Monoclinic PtAg2Cu3 from first principles

The starting structure is that of Ag (Fm-3m), with 1/2 of the Ag replaced by Cu and 1/6 of the Ag replaced by Pt in one ordered arrangement.

Structure relaxed by PBEsol in the program VASP. Relaxed separately: the machine-learned potential PET-OMAD-S.

Computing times, on virtual CPUs of a shared server
Method | k-points | One run
PBEsol (VASP) | 14×9×14 | 5.3 min on 4 CPUs
PET-OMAD-S | n/a | under 1 s on 1 CPU
One run is the wall time to compute the 6-atom cell from scratch, at fixed geometry with those k-points, plus any analysis of its bands, orbitals and charges, which differs between methods.

The density of states is a broadened average over interpolated bands, and can be 20% or more from the value at the Fermi level itself. The k-mesh alone can make changes of about 3% in the density of states, so its trend here is hardly resolved.

The crystal is monoclinic (Cm). Its primitive cell in POSCAR format:
PtAg2Cu3
1.0
0 2.7649 0
-4.684 0 -0.0007
-2.479 -1.3824 6.429
Cu Ag Pt
3 2 1
Direct
0.333 0.3262 0.6659
0.8304 0.8437 0.6608
0.1696 0.1714 0.3393
0.9967 0.0001 0.9933
0.6745 0.6608 0.3491
0.4958 0.498 0.9916

At 0 K, PET-OMAD-S finds no imaginary vibration in a supercell of 48 atoms. In PBEsol it is unstable against its elements.

Property | Method and value
Formation energy (eV/atom) | PBEsol gives 0.044, PET-OMAD-S gives 0.043
Volume per atom (Å³) | PBEsol gives 13.88, PET-OMAD-S gives 13.86
Bulk modulus (GPa) | PET-OMAD-S gives 155
Density of states at E_F (states/eV per atom) | PBEsol gives 0.32

It has no band gap in PBEsol.